Relaxed structures: Ca4CdSn2

Hydrostatic pressure was applied to Ca4CdSn2. The atoms and the lattice relaxed at each pressure.

Ca4CdSn2 (R-3m), relaxed in PBEsol (Quantum ESPRESSO):
{"group": "R-3m", "cell": {"a": 5.309, "c": 25.89}, "sites": [["Ca", "6c", 0, 0, 0.1258], ["Ca", "6c", 0, 0, 0.3765], ["Cd", "3a", 0, 0, 0], ["Sn", "6c", 0, 0, 0.2497]]}

Ca4CdSn2 (R-3m), at 2 GPa, relaxed in r2SCAN (VASP):
{"group": "R-3m", "cell": {"a": 5.294, "c": 25.839}, "sites": [["Ca", "6c", 0, 0, 0.1258], ["Ca", "6c", 0, 0, 0.3764], ["Cd", "3a", 0, 0, 0], ["Sn", "6c", 0, 0, 0.2491]]}

Ca4CdSn2 (R-3m), at 2 GPa, relaxed in PBEsol (Quantum ESPRESSO):
{"group": "R-3m", "cell": {"a": 5.22, "c": 25.438}, "sites": [["Ca", "6c", 0, 0, 0.1264], ["Ca", "6c", 0, 0, 0.3773], ["Cd", "3a", 0, 0, 0], ["Sn", "6c", 0, 0, 0.2501]]}

Ca4CdSn2 (R-3m), at 4 GPa, relaxed in r2SCAN (VASP):
{"group": "R-3m", "cell": {"a": 5.219, "c": 25.454}, "sites": [["Ca", "6c", 0, 0, 0.1263], ["Ca", "6c", 0, 0, 0.3771], ["Cd", "3a", 0, 0, 0], ["Sn", "6c", 0, 0, 0.2495]]}

Ca4CdSn2 (R-3m), at 4 GPa, relaxed in PBEsol (Quantum ESPRESSO):
{"group": "R-3m", "cell": {"a": 5.148, "c": 25.059}, "sites": [["Ca", "6c", 0, 0, 0.127], ["Ca", "6c", 0, 0, 0.3781], ["Cd", "3a", 0, 0, 0], ["Sn", "6c", 0, 0, 0.2506]]}

Ca4CdSn2 (R-3m), at 6 GPa, relaxed in r2SCAN (VASP):
{"group": "R-3m", "cell": {"a": 5.154, "c": 25.123}, "sites": [["Ca", "6c", 0, 0, 0.1268], ["Ca", "6c", 0, 0, 0.3777], ["Cd", "3a", 0, 0, 0], ["Sn", "6c", 0, 0, 0.2498]]}

Ca4CdSn2 (R-3m), at 6 GPa, relaxed in PBEsol (Quantum ESPRESSO):
{"group": "R-3m", "cell": {"a": 5.086, "c": 24.734}, "sites": [["Ca", "6c", 0, 0, 0.1275], ["Ca", "6c", 0, 0, 0.3788], ["Cd", "3a", 0, 0, 0], ["Sn", "6c", 0, 0, 0.251]]}

Ca4CdSn2 (R-3m), at 8 GPa, relaxed in r2SCAN (VASP):
{"group": "R-3m", "cell": {"a": 5.098, "c": 24.831}, "sites": [["Ca", "6c", 0, 0, 0.1272], ["Ca", "6c", 0, 0, 0.3783], ["Cd", "3a", 0, 0, 0], ["Sn", "6c", 0, 0, 0.2502]]}

Ca4CdSn2 (R-3m), at 8 GPa, relaxed in PBEsol (Quantum ESPRESSO):
{"group": "R-3m", "cell": {"a": 5.032, "c": 24.444}, "sites": [["Ca", "6c", 0, 0, 0.128], ["Ca", "6c", 0, 0, 0.3795], ["Cd", "3a", 0, 0, 0], ["Sn", "6c", 0, 0, 0.2515]]}
